CoMg3Zn5 (P-62m)

This crystal was modelled from CoIn8 (P-62m) by replacing In by Zn, then replacing 37.5% of the Zn by Mg in an ordered pattern.

How was it computed?
Structure relaxed by r2SCAN in the program VASP. Relaxed separately: PBEsol (VASP) and the machine-learned potential PET-OMat-S.

Computing times, on virtual CPUs of a shared Intel Xeon server
Method | k-points | One run
r2SCAN (VASP) | 5×5×12 | not given
r2SCAN (GPAW) | 5×5×12 | 9.4 min on 4 CPUs
PBEsol (VASP) | 5×5×12 | not given
r2SCAN-L (VASP) | 5×5×12 | not given
PET-OMat-S | n/a | under 1 s on 1 CPU
One run is the wall time to compute the 9-atom cell from scratch, at fixed geometry with those k-points, plus any analysis of its bands, orbitals and charges, which differs between methods.

The properties listed below are for a state with no moment on Co. The density of states is a broadened average over interpolated bands, and can be 20% or more from the value at the Fermi level itself.

Where are the atoms?
The crystal is hexagonal (P-62m). Its primitive cell in JSON:
{"lattice_angstrom": [[-3.6735, -6.3627, 0.0], [7.347, 0.0, 0.0], [0.0, 0.0, 2.9614]], "species": ["Co", "Zn", "Zn", "Zn", "Zn", "Zn", "Mg", "Mg", "Mg"], "fractional": [[0.0, 0.0, 0.0], [0.3333, 0.6667, 0.5], [0.6667, 0.3333, 0.5], [0.7221, 0.0, 0.5], [0.2779, 0.2779, 0.5], [0.0, 0.7221, 0.5], [0.3653, 0.0, 0.0], [0.6347, 0.6347, 0.0], [0.0, 0.3653, 0.0]]}

What does the calculation predict?
Property | r2SCAN | PBEsol | PET-OMat-S
Formation energy (eV/atom) | −0.014 | −0.044 | −0.061
Volume per atom (Å³) | 15.38 | 15.28 | 16.10
Bulk modulus (GPa) | n/a | n/a | 63
Density of states within 0.4 eV of E_F (states/eV per atom) | 0.47 | 0.51 | n/a

It has no band gap in r2SCAN, and the states at the Fermi level are mainly Co d and Zn p.

What is known of its stability?
At 0 K, PET-OMat-S finds a vibration that is very soft or unstable. Its r2SCAN energy of mixing from CoZn8 and CoMg8 in the P-62m structure is −81 meV/atom.